Computed properties of BeZn2 (Amm2)

The starting structure is that of MgCd2 (Amm2), with Cd replaced by Zn and Mg replaced by Be.

Method
We optimised the atoms and lattice with plane-wave PBE in VASP, keeping the symmetry. For comparison we relaxed it with the machine-learned potential MACE-MPA-0.

Computing times, on virtual CPUs of a shared server
Method | k-points | One run
PBE (VASP) | 15×10×15 | 3.2 min on 2 CPUs
r2SCAN+rVV10 (VASP) | 15×10×15 | 10 min on 6 CPUs
MACE-MPA-0 | n/a | under 1 s on 1 CPU
One run is the wall time to compute the 6-atom cell from scratch, at fixed geometry with those k-points, plus any analysis of its bands, orbitals and charges, which differs between methods.

The density of states is a broadened average over interpolated bands, and can be 20% or more from the value at the Fermi level itself.

Structure
{"space_group": "Amm2 (No. 38)", "abc_angstrom": [4.043, 2.667, 14.076], "angles": [90, 90, 90], "sites": [["Be", "2b", 0.5, 0, 0.8769], ["Be", "2b", 0.5, 0, 0.2306], ["Zn", "2a", 0, 0, 0.9931], ["Zn", "2a", 0, 0, 0.6734], ["Zn", "2a", 0, 0, 0.3343], ["Zn", "2b", 0.5, 0, 0.5584]]}

Properties
Property | Method and value
Formation energy (eV/atom) | PBE gives 0.169, MACE-MPA-0 gives 0.154
Volume per atom (Å³) | PBE gives 12.65, MACE-MPA-0 gives 12.37
Bulk modulus (GPa) | MACE-MPA-0 gives 87
Density of states at E_F (states/eV per atom) | PBE gives 0.20

It has no band gap in PBE.

Stability
At 0 K, MACE-MPA-0 finds no imaginary vibration in a supercell of 48 atoms. In PBE it is unstable against its elements.